Tetragonal VNb2W3 from first principles

VNb2W3 was modelled from TaNb2W3 (P4/mmm) by replacing Ta by Mo, then replacing Mo by V.

The geometry is from r2SCAN (our DFT code, 500 eV cutoff) under symmetry constraints. Values from the hybrid HSE06 (our DFT code), PBEsol (our DFT code) and the machine-learned potential PET-MAD-S 1.6 follow a separate relaxation.

Computing times, on virtual CPUs of a shared AMD EPYC server
Method | k-points | One run
r2SCAN (our DFT code) | 11×11×4 | 33 s on 1 CPU
r2SCAN (VASP) | 11×11×4 | not given
PBEsol (our DFT code) | 11×11×4 | 28 s on 1 CPU
TPSS (VASP) | 11×11×4 | not given
SCAN+rVV10 (VASP) | 11×11×4 | not given
HSE06 (our DFT code) | 9×9×3 | 47 s on 2 CPUs
HISS (our DFT code) | 9×9×3 | 53 s on 2 CPUs
PET-MAD-S 1.6 | n/a | under 1 s on 1 CPU
One run is the wall time to compute the 6-atom cell from scratch, at fixed geometry with those k-points, plus any analysis of its bands, orbitals and charges, which differs between methods.

HSE06 tends to make a metal's bands too wide and its moments too large, so a GGA is often nearer to measurement. The density of states is a broadened average over interpolated bands, and can be 20% or more from the value at the Fermi level itself.

The crystal is tetragonal (P4/mmm). Its primitive cell in extended XYZ format, in Å:
6
Lattice="3.1803 0 0 0 3.1803 0 0 0 9.5123" pbc="T T T"
Nb 0 0 3.132
Nb 0 0 6.38
V 0 0 0
W 1.59 1.59 4.756
W 1.59 1.59 1.495
W 1.59 1.59 8.018

At 0 K, r2SCAN finds no imaginary vibration at the zone centre, though the hybrid HISS in our DFT code finds it unstable against strain.

Property | Method and value
Formation energy (eV/atom) | r2SCAN gives −0.023, HSE06 gives −0.016, PBEsol gives −0.033, PET-MAD-S 1.6 gives −0.024
Volume per atom (Å³) | r2SCAN gives 16.04, HSE06 gives 15.92, PBEsol gives 15.73, PET-MAD-S 1.6 gives 16.19
Bulk modulus (GPa) | HSE06 gives 252, PBEsol gives 252, PET-MAD-S 1.6 gives 184
Density of states at E_F (states/eV per atom) | r2SCAN gives 0.72, HSE06 gives 0.63, PBEsol gives 0.71
Shear modulus (GPa) | PBEsol gives 72, PET-MAD-S 1.6 gives 65
Debye temperature from elasticity (K) | PBEsol gives 306, PET-MAD-S 1.6 gives 291

It has no band gap in r2SCAN, and the states at the Fermi level are mainly W d and Nb d. It has none in HSE06 or HISS either.